Relaxed structures: Pb12Sn4Se4AsTe11

A second As atom was put on Te sites at different distances from the first, in As-doped Pb3SnSeTe3. All runs used one cell of 32 atoms, in which the atoms and the lattice relaxed.

Pb12Sn4Se4AsTe11 (R3m), relaxed in r2SCAN:
{"group": "R3m", "cell": {"a": 8.962, "c": 44.653}, "sites": [["As", "3a", 0, 0, 0.0029], ["Pb", "3a", 0, 0, 0.381], ["Pb", "3a", 0, 0, 0.627], ["Pb", "3a", 0, 0, 0.8736], ["Pb", "9b", 0.0071, 0.5035, 0.8752], ["Pb", "9b", 0.0258, 0.5129, 0.6312], ["Pb", "9b", 0.1725, 0.3449, 0.7125], ["Se", "3a", 0, 0, 0.7487], ["Se", "9b", 0, 0.5, 0.7498], ["Sn", "3a", 0, 0, 0.1219], ["Sn", "9b", 0.1672, 0.3343, 0.4547], ["Te", "3a", 0, 0, 0.2495], ["Te", "3a", 0, 0, 0.4936], ["Te", "9b", 0.0003, 0.5001, 0.4939], ["Te", "9b", 0.1668, 0.3337, 0.3351], ["Te", "9b", 0.1671, 0.3342, 0.5816]]}

Pb12Sn4Se4AsTe11 (R3m), relaxed in PBEsol:
{"group": "R3m", "cell": {"a": 8.854, "c": 43.711}, "sites": [["As", "3a", 0, 0, 0.9968], ["Pb", "3a", 0, 0, 0.1275], ["Pb", "3a", 0, 0, 0.3739], ["Pb", "3a", 0, 0, 0.6197], ["Pb", "9b", 0.0182, 0.5091, 0.6224], ["Pb", "9b", 0.169, 0.3381, 0.4597], ["Pb", "9b", 0.176, 0.352, 0.7041], ["Se", "3a", 0, 0, 0.2495], ["Se", "9b", 0, 0.5, 0.2485], ["Sn", "3a", 0, 0, 0.8791], ["Sn", "9b", 0.0043, 0.5022, 0.8799], ["Te", "3a", 0, 0, 0.5045], ["Te", "3a", 0, 0, 0.7485], ["Te", "9b", 0.0002, 0.5001, 0.9969], ["Te", "9b", 0.0005, 0.5002, 0.7506], ["Te", "9b", 0.1667, 0.3334, 0.8381]]}

Pb6Sn2Se2AsTe5 (Cm), close pair, relaxed in r2SCAN:
{"group": "Cm", "cell": {"a": 15.447, "b": 8.858, "c": 15.687, "beta": 108.94}, "sites": [["As", "2a", 0.4963, 0.5, 0.9913], ["As", "2a", 0.4963, 0, 0.9913], ["Pb", "2a", 0.1148, 0, 0.8649], ["Pb", "2a", 0.1151, 0.5, 0.8646], ["Pb", "2a", 0.1288, 0.5, 0.3764], ["Pb", "2a", 0.129, 0, 0.3762], ["Pb", "2a", 0.3814, 0.5, 0.11], ["Pb", "2a", 0.3816, 0, 0.1098], ["Pb", "4b", 0.1047, 0.25, 0.0984], ["Pb", "4b", 0.371, 0.25, 0.3723], ["Pb", "4b", 0.3796, 0.2499, 0.8698], ["Se", "2a", 0.2502, 0.5, 0.7528], ["Se", "2a", 0.2504, 0, 0.7528], ["Se", "4b", 0.0007, 0.25, 0.7508], ["Sn", "2a", 0.3788, 0, 0.6372], ["Sn", "2a", 0.3791, 0.5, 0.6368], ["Sn", "4b", 0.1305, 0.2502, 0.639], ["Te", "2a", 0.0069, 0.5, 0.5194], ["Te", "2a", 0.007, 0, 0.5193], ["Te", "2a", 0.2495, 0.5, 0.2498], ["Te", "2a", 0.2496, 0, 0.2497], ["Te", "4b", 0.002, 0.25, 0.2545], ["Te", "4b", 0.2484, 0.25, 0.9948], ["Te", "4b", 0.2558, 0.25, 0.5192]]}

Pb6Sn2Se2AsTe5 (Cm), close pair, relaxed in PBEsol:
{"group": "Cm", "cell": {"a": 15.221, "b": 8.769, "c": 15.401, "beta": 109.12}, "sites": [["As", "2a", 0.4966, 0, 0.9906], ["As", "2a", 0.4966, 0.5, 0.9905], ["Pb", "2a", 0.114, 0, 0.8671], ["Pb", "2a", 0.1141, 0.5, 0.8671], ["Pb", "2a", 0.1293, 0.5, 0.3791], ["Pb", "2a", 0.1293, 0, 0.3791], ["Pb", "2a", 0.3808, 0.5, 0.1131], ["Pb", "2a", 0.3808, 0, 0.1131], ["Pb", "4b", 0.1084, 0.25, 0.104], ["Pb", "4b", 0.3727, 0.25, 0.376], ["Pb", "4b", 0.3822, 0.2499, 0.8735], ["Se", "2a", 0.2497, 0.5, 0.75], ["Se", "2a", 0.2499, 0, 0.75], ["Se", "4b", 0.4989, 0.25, 0.7464], ["Sn", "2a", 0.3783, 0, 0.6393], ["Sn", "2a", 0.3785, 0.5, 0.6392], ["Sn", "4b", 0.1318, 0.2501, 0.6412], ["Te", "2a", 0.0053, 0, 0.5148], ["Te", "2a", 0.0053, 0.5, 0.5148], ["Te", "2a", 0.2483, 0, 0.2453], ["Te", "2a", 0.2484, 0.5, 0.2452], ["Te", "4b", 0.001, 0.25, 0.2522], ["Te", "4b", 0.2473, 0.25, 0.9918], ["Te", "4b", 0.255, 0.25, 0.5157]]}

Pb6Sn2Se2AsTe5 (R3m), middle pair, relaxed in r2SCAN:
{"group": "R3m", "cell": {"a": 8.89, "c": 44.769}, "sites": [["As", "3a", 0, 0, 0.7496], ["As", "3a", 0, 0, 0.9992], ["Pb", "3a", 0, 0, 0.1275], ["Pb", "3a", 0, 0, 0.3736], ["Pb", "3a", 0, 0, 0.6194], ["Pb", "9b", 0.0087, 0.5044, 0.6212], ["Pb", "9b", 0.1767, 0.3533, 0.7036], ["Pb", "9b", 0.1835, 0.3671, 0.4542], ["Se", "3a", 0, 0, 0.2527], ["Se", "9b", 0.0002, 0.5001, 0.2506], ["Sn", "3a", 0, 0, 0.879], ["Sn", "9b", 0.1696, 0.3393, 0.2107], ["Te", "3a", 0, 0, 0.506], ["Te", "9b", 0.0006, 0.5003, 0.9987], ["Te", "9b", 0.0011, 0.5006, 0.5065], ["Te", "9b", 0.0022, 0.5011, 0.752]]}

Pb6Sn2Se2AsTe5 (R3m), middle pair, relaxed in PBEsol:
{"group": "R3m", "cell": {"a": 8.792, "c": 43.63}, "sites": [["As", "3a", 0, 0, 0.7479], ["As", "3a", 0, 0, 0.999], ["Pb", "3a", 0, 0, 0.128], ["Pb", "3a", 0, 0, 0.374], ["Pb", "3a", 0, 0, 0.6199], ["Pb", "9b", 0.0174, 0.5087, 0.6227], ["Pb", "9b", 0.1709, 0.3418, 0.7058], ["Pb", "9b", 0.1817, 0.3634, 0.456], ["Se", "3a", 0, 0, 0.2502], ["Se", "9b", 0.0005, 0.5002, 0.249], ["Sn", "3a", 0, 0, 0.8795], ["Sn", "9b", 0.1684, 0.3369, 0.2118], ["Te", "3a", 0, 0, 0.5035], ["Te", "9b", 0.0003, 0.5002, 0.9975], ["Te", "9b", 0.0005, 0.5002, 0.7512], ["Te", "9b", 0.0009, 0.5005, 0.5053]]}

Pb6Sn2Se2AsTe5 (Cm), far pair, relaxed in r2SCAN:
{"group": "Cm", "cell": {"a": 15.45, "b": 8.904, "c": 15.657, "beta": 109.23}, "sites": [["As", "2a", 0.0077, 0, 0.5193], ["As", "2a", 0.4964, 0.5, 0.9913], ["Pb", "2a", 0.1155, 0, 0.8649], ["Pb", "2a", 0.1229, 0.5, 0.8546], ["Pb", "2a", 0.1249, 0, 0.3867], ["Pb", "2a", 0.1291, 0.5, 0.376], ["Pb", "2a", 0.3743, 0, 0.1218], ["Pb", "2a", 0.382, 0.5, 0.1088], ["Pb", "4b", 0.1134, 0.2342, 0.1089], ["Pb", "4b", 0.3716, 0.2672, 0.8609], ["Pb", "4b", 0.3772, 0.261, 0.3803], ["Se", "2a", 0.2449, 0, 0.749], ["Se", "2a", 0.2493, 0.5, 0.7506], ["Se", "4b", 0.0008, 0.2462, 0.748], ["Sn", "2a", 0.379, 0, 0.636], ["Sn", "2a", 0.3911, 0.5, 0.6259], ["Sn", "4b", 0.1196, 0.228, 0.6273], ["Te", "2a", 0.0052, 0.5, 0.5186], ["Te", "2a", 0.2498, 0.5, 0.2507], ["Te", "2a", 0.2532, 0, 0.2618], ["Te", "2a", 0.4974, 0, 0.996], ["Te", "4b", 0.0018, 0.249, 0.2553], ["Te", "4b", 0.2482, 0.2503, 0.9946], ["Te", "4b", 0.256, 0.2494, 0.5185]]}

Pb6Sn2Se2AsTe5 (Cm), far pair, relaxed in PBEsol:
{"group": "Cm", "cell": {"a": 15.237, "b": 8.782, "c": 15.382, "beta": 109.28}, "sites": [["As", "2a", 0.0031, 0, 0.0094], ["As", "2a", 0.4941, 0.5, 0.484], ["Pb", "2a", 0.119, 0, 0.8879], ["Pb", "2a", 0.1267, 0.5, 0.8762], ["Pb", "2a", 0.3706, 0, 0.6216], ["Pb", "2a", 0.3773, 0.5, 0.6108], ["Pb", "2a", 0.3776, 0, 0.1439], ["Pb", "2a", 0.3859, 0.5, 0.1326], ["Pb", "4b", 0.1198, 0.2361, 0.615], ["Pb", "4b", 0.1266, 0.2335, 0.1366], ["Pb", "4b", 0.3833, 0.2652, 0.8865], ["Se", "2a", 0.2518, 0.5, 0.2514], ["Se", "2a", 0.2527, 0, 0.2572], ["Se", "4b", 0.0009, 0.2486, 0.2547], ["Sn", "2a", 0.112, 0, 0.372], ["Sn", "2a", 0.122, 0.5, 0.3605], ["Sn", "4b", 0.3782, 0.268, 0.3699], ["Te", "2a", 0.003, 0.5, 0.0079], ["Te", "2a", 0.2475, 0.5, 0.7407], ["Te", "2a", 0.251, 0, 0.7541], ["Te", "2a", 0.4954, 0, 0.4855], ["Te", "4b", 0.2448, 0.2502, 0.4842], ["Te", "4b", 0.2526, 0.2499, 0.0082], ["Te", "4b", 0.4989, 0.2507, 0.7471]]}

Pb3SnSeTe3 (R3m), relaxed in r2SCAN:
{"group": "R3m", "cell": {"a": 9.055, "c": 44.395}, "sites": [["Pb", "3a", 0, 0, 0.381], ["Pb", "3a", 0, 0, 0.6273], ["Pb", "3a", 0, 0, 0.8737], ["Pb", "9b", 0, 0.5, 0.381], ["Pb", "9b", 0.0001, 0.5, 0.8736], ["Pb", "9b", "1/6", "1/3", 0.9606], ["Se", "3a", 0, 0, 0.7506], ["Se", "9b", 0.1668, 0.3337, 0.084], ["Sn", "3a", 0, 0, 0.1219], ["Sn", "9b", 0.0002, 0.5001, 0.1217], ["Te", "3a", 0, 0, 0.0023], ["Te", "3a", 0, 0, 0.2487], ["Te", "3a", 0, 0, 0.4947], ["Te", "9b", 0.1667, 0.3334, 0.582], ["Te", "9b", 0.1667, 0.3334, 0.8281], ["Te", "9b", 0.1667, 0.3334, 0.3357]]}
